Sn3Ge2C7 (P3m1)

Sn3Ge2C7 was modelled from Sn3Ge2Si7 (P3m1; itself made from Si by substitution) by replacing Si by C.

We optimised the atoms and lattice with plane-wave r2SCAN in our DFT code, keeping the symmetry. For comparison we relaxed it with the machine-learned potential PET-OMat-S.

Computing times, on virtual CPUs of a shared AMD EPYC server
Method | k-points | One run
r2SCAN (our DFT code) | 10×10×2 | 45 s on 1 CPU
r2SCAN (GPAW) | 10×10×2 | not given
revTPSS (VASP) | 10×10×2 | not given
mTASK (VASP) | 10×10×2 | not given
HSE06 (VASP) | 10×10×2 | not given
PET-OMat-S | n/a | under 1 s on 1 CPU
One run is the wall time to compute the 12-atom cell from scratch, at fixed geometry with those k-points, plus any analysis of its bands, orbitals and charges, which differs between methods. HSE06 (VASP) takes its exact exchange from every second k-point along each axis.

A machine-learned potential finds that this structure, once disturbed, distorts and gains at least 215 meV per atom. The formation energy's elemental references include diamond-cubic C. The density of states is a broadened average over interpolated bands, and can be 20% or more from the value at the Fermi level itself.

The crystal is trigonal (P3m1). Its primitive cell in fractional coordinates:
a, b, c = 3.343, 3.343, 16.497 Å; α, β, γ = 90°, 90°, 120°
C 0 0 0.8663
C 0.3333 0.6667 0.8996
C 0 0 0.7769
C 0.6667 0.3333 0.5927
C 0.3333 0.6667 0.4359
C 0.6667 0.3333 0.1788
C 0.6667 0.3333 0.0854
Ge 0.3333 0.6667 0.5536
Ge 0 0 0.2221
Sn 0.6667 0.3333 0.7251
Sn 0 0 0.3837
Sn 0.3333 0.6667 0.03

Property | Method and value
Formation energy (eV/atom) | r2SCAN gives 0.975, PET-OMat-S gives 0.977
Volume per atom (Å³) | r2SCAN gives 13.31, PET-OMat-S gives 13.55
Density of states within 0.4 eV of E_F (states/eV per atom) | r2SCAN gives 0.05

It has no band gap in r2SCAN. It has none in HSE06 either.

At 0 K, PET-OMat-S finds it unstable against strain. In r2SCAN it is unstable against its elements.